Tetragonal Mn6AlGe from first principles

Mn6AlGe was built from Mn6SnGe (P4/mmm; itself made from Mn3Ge by substitution) by replacing Sn by Al.

The geometry is from PBE (VASP, 500 eV cutoff) under symmetry constraints. Values from the machine-learned potential PET-OMat-S follow a separate relaxation.

Computing times, on virtual CPUs of a shared server
Method | k-points | One run
PBE (VASP) | 8×8×11 | 3.5 min on 6 CPUs
PET-OMat-S | n/a | under 1 s on 1 CPU
One run is the wall time to compute the 8-atom cell from scratch, at fixed geometry with those k-points, plus any analysis of its bands, orbitals and charges, which differs between methods.

The density of states is a broadened average over interpolated bands, and can be 20% or more from the value at the Fermi level itself. The formation energy's elemental references include antiferromagnetic fcc Mn. Bulk Mn6AlGe was computed with parallel spins. At its relaxed geometry under PBE, one antiparallel start ends about 65 meV per magnetic atom lower, so the moment, gap and stability given are not the ground state's.

The crystal is tetragonal (P4/mmm). Its primitive cell in POSCAR format:
Mn6AlGe
1.0
5.3855 0 0
0 0 -5.3855
0 3.345 0
Mn Ge Al
6 1 1
Direct
0.7482 0.2518 0.5
0 0.5 0
0.2518 0.2518 0.5
0.2518 0.7482 0.5
0.5 0 0
0.7482 0.7482 0.5
0.5 0.5 0
0 0 0

Formation energy (eV/atom): PBE gives −0.044, PET-OMat-S gives −0.134
Spin moment per atom (μB): PBE gives 1.29
Volume per atom (Å³): PBE gives 12.13, PET-OMat-S gives 12.17
Bulk modulus (GPa): PET-OMat-S gives 147
Density of states at E_F (states/eV per atom): PBE gives 1.20

It has no band gap in PBE, and the states at the Fermi level are mainly Mn d.

At 0 K, PET-OMat-S finds no imaginary vibration in a supercell of 64 atoms.